Relaxed structures: La3Rh2C2N3

One point defect at a time was put into La3Rh2C2N3: La vacancy (6-fold site); La vacancy (13-fold site). The perfect cell has 50 atoms. Its lattice was held, and the atoms relaxed.

A neutral La vacancy (6-fold site) in La3Rh2C2N3 (I4/mmm), 50-atom cell, relaxed in r2SCAN:
{"group": "I4/m", "cell": {"a": 8.467, "c": 20.303}, "sites": [["C", "4e", 0, 0, 0.199], ["C", "16i", 0.0994, 0.6988, 0.3077], ["La", "4e", 0, 0, 0.3749], ["La", "8h", 0.1069, 0.6973, 0.5], ["La", "16i", 0.0971, 0.7043, 0.1234], ["N", "2b", 0, 0, 0.5], ["N", "4e", 0, 0, 0.1332], ["N", "8h", 0.1089, 0.666, 0], ["N", "16i", 0.1023, 0.6986, 0.3746], ["Rh", "4d", 0, 0.5, 0.25], ["Rh", "16i", 0.1011, 0.201, 0.2528]]}

A neutral La vacancy (6-fold site) in La3Rh2C2N3 (I4/mmm), 50-atom cell, relaxed in PBEsol:
{"group": "I4/m", "cell": {"a": 8.391, "c": 20.117}, "sites": [["C", "4e", 0, 0, 0.1989], ["C", "16i", 0.0997, 0.6989, 0.307], ["La", "4e", 0, 0, 0.3754], ["La", "8h", 0.1073, 0.6978, 0.5], ["La", "16i", 0.0973, 0.7042, 0.1229], ["N", "2b", 0, 0, 0.5], ["N", "4e", 0, 0, 0.1324], ["N", "8h", 0.1085, 0.6657, 0], ["N", "16i", 0.1019, 0.6986, 0.3746], ["Rh", "4d", 0, 0.5, 0.25], ["Rh", "16i", 0.1008, 0.201, 0.2524]]}

A neutral La vacancy (13-fold site) in La3Rh2C2N3 (I4/mmm), 50-atom cell, relaxed in r2SCAN:
{"group": "I4", "cell": {"a": 8.467, "c": 20.303}, "sites": [["C", "2a", 0, 0, 0.6067], ["C", "2a", 0, 0, 0.9915], ["C", "8c", 0.0989, 0.6997, 0.1075], ["C", "8c", 0.1037, 0.6962, 0.4937], ["La", "2a", 0, 0, 0.4303], ["La", "2a", 0, 0, 0.7985], ["La", "8c", 0.0961, 0.7069, 0.2986], ["La", "8c", 0.1005, 0.7, 0.9265], ["La", "8c", 0.1119, 0.697, 0.6715], ["N", "2a", 0, 0, 0.3151], ["N", "2a", 0, 0, 0.6734], ["N", "2a", 0, 0, 0.9243], ["N", "8c", 0.1015, 0.688, 0.173], ["N", "8c", 0.1031, 0.699, 0.4264], ["N", "8c", 0.106, 0.699, 0.7994], ["Rh", "4b", 0, 0.5, 0.0475], ["Rh", "8c", 0.0986, 0.2014, 0.5503], ["Rh", "8c", 0.0988, 0.197, 0.051]]}

A neutral La vacancy (13-fold site) in La3Rh2C2N3 (I4/mmm), 50-atom cell, relaxed in PBEsol:
{"group": "I4", "cell": {"a": 8.391, "c": 20.117}, "sites": [["C", "2a", 0, 0, 0.6059], ["C", "2a", 0, 0, 0.9925], ["C", "8c", 0.0988, 0.6991, 0.1068], ["C", "8c", 0.1037, 0.6971, 0.4943], ["La", "2a", 0, 0, 0.4295], ["La", "2a", 0, 0, 0.7988], ["La", "8c", 0.0963, 0.7063, 0.2987], ["La", "8c", 0.1001, 0.6998, 0.9256], ["La", "8c", 0.1111, 0.6975, 0.6724], ["N", "2a", 0, 0, 0.3147], ["N", "2a", 0, 0, 0.6735], ["N", "2a", 0, 0, 0.9246], ["N", "8c", 0.1013, 0.6885, 0.1732], ["N", "8c", 0.1027, 0.6994, 0.4262], ["N", "8c", 0.1047, 0.6988, 0.7994], ["Rh", "4b", 0, 0.5, 0.0482], ["Rh", "8c", 0.0986, 0.2014, 0.5503], ["Rh", "8c", 0.0992, 0.1973, 0.0508]]}
